Relaxed structures: CaAgZn4

One point defect at a time was put into CaAgZn4: Zn vacancy; Ca-on-Ag antisite. The perfect cell has 24 atoms. Its lattice was held, and the atoms relaxed.

CaAgZn4 (F-43m), relaxed in r2SCAN (our DFT code):
{"group": "F-43m", "cell": {"a": 7.42}, "sites": [["Ag", "4d", 0.25, 0.25, 0.75], ["Ca", "4a", 0, 0, 0], ["Zn", "16e", 0.124, 0.124, 0.376]]}

CaAgZn4 (F-43m), relaxed in PBEsol (VASP):
{"group": "F-43m", "cell": {"a": 7.365}, "sites": [["Ag", "4d", 0.25, 0.25, 0.75], ["Ca", "4a", 0, 0, 0], ["Zn", "16e", 0.124, 0.124, 0.376]]}

CaAgZn4 (F-43m), relaxed in LDA+SOC (our DFT code):
{"group": "F-43m", "cell": {"a": 7.24}, "sites": [["Ag", "4d", 0.25, 0.25, 0.75], ["Ca", "4a", 0, 0, 0], ["Zn", "16e", 0.1241, 0.1241, 0.3759]]}

A neutral Zn vacancy in CaAgZn4 (F-43m), 24-atom cell, relaxed in r2SCAN (our DFT code):
{"group": "R3m", "cell": {"a": 10.493, "c": 12.851}, "sites": [["Ag", "3a", 0, 0, 0.2494], ["Ag", "9b", 0.1702, 0.3404, 0.5796], ["Ca", "3a", 0, 0, 0.0028], ["Ca", "9b", 0.1726, 0.3453, 0.3314], ["Zn", "9b", 0.0823, 0.1647, 0.7963], ["Zn", "9b", 0.1598, 0.0799, 0.4582], ["Zn", "9b", 0.168, 0.336, 0.9584], ["Zn", "18c", 0.0809, 0.4125, 0.7919]]}

A neutral Zn vacancy in CaAgZn4 (F-43m), 24-atom cell, relaxed in PBEsol (VASP):
{"group": "R3m", "cell": {"a": 10.416, "c": 12.757}, "sites": [["Ag", "3a", 0, 0, 0.2487], ["Ag", "9b", 0.1695, 0.339, 0.5803], ["Ca", "3a", 0, 0, 0.0006], ["Ca", "9b", 0.1709, 0.3417, 0.3322], ["Zn", "9b", 0.0825, 0.1649, 0.7933], ["Zn", "9b", 0.1604, 0.0802, 0.4613], ["Zn", "9b", 0.1677, 0.3354, 0.9581], ["Zn", "18c", 0.0817, 0.4136, 0.7918]]}

A neutral Zn vacancy in CaAgZn4 (F-43m), 24-atom cell, relaxed in LDA+SOC (our DFT code):
{"group": "R3m", "cell": {"a": 10.239, "c": 12.54}, "sites": [["Ag", "3a", 0, 0, 0.2485], ["Ag", "9b", 0.169, 0.3379, 0.5806], ["Ca", "3a", 0, 0, 0.0002], ["Ca", "9b", 0.1708, 0.3416, 0.3324], ["Zn", "9b", 0.0825, 0.165, 0.7928], ["Zn", "9b", 0.1604, 0.0802, 0.4617], ["Zn", "9b", 0.1678, 0.3356, 0.958], ["Zn", "18c", 0.0815, 0.4134, 0.7918]]}

A neutral Ca-on-Ag antisite in CaAgZn4 (F-43m), 24-atom cell, relaxed in r2SCAN (our DFT code):
{"group": "P-43m", "cell": {"a": 7.42}, "sites": [["Ag", "3d", 0, 0, 0.5], ["Ca", "1b", 0.5, 0.5, 0.5], ["Ca", "4e", 0.2458, 0.2458, 0.7542], ["Zn", "4e", 0.128, 0.128, 0.128], ["Zn", "12i", 0.1251, 0.3748, 0.3748]]}

A neutral Ca-on-Ag antisite in CaAgZn4 (F-43m), 24-atom cell, relaxed in PBEsol (VASP):
{"group": "P-43m", "cell": {"a": 7.365}, "sites": [["Ag", "3d", 0, 0, 0.5], ["Ca", "1b", 0.5, 0.5, 0.5], ["Ca", "4e", 0.2464, 0.2464, 0.7536], ["Zn", "4e", 0.1275, 0.1275, 0.1275], ["Zn", "12i", 0.1247, 0.3745, 0.3745]]}

A neutral Ca-on-Ag antisite in CaAgZn4 (F-43m), 24-atom cell, relaxed in LDA+SOC (our DFT code):
{"group": "P-43m", "cell": {"a": 7.24}, "sites": [["Ag", "3d", 0, 0, 0.5], ["Ca", "1b", 0.5, 0.5, 0.5], ["Ca", "4e", 0.2474, 0.2474, 0.7526], ["Zn", "4e", 0.1273, 0.1273, 0.1273], ["Zn", "12i", 0.1248, 0.3744, 0.3744]]}
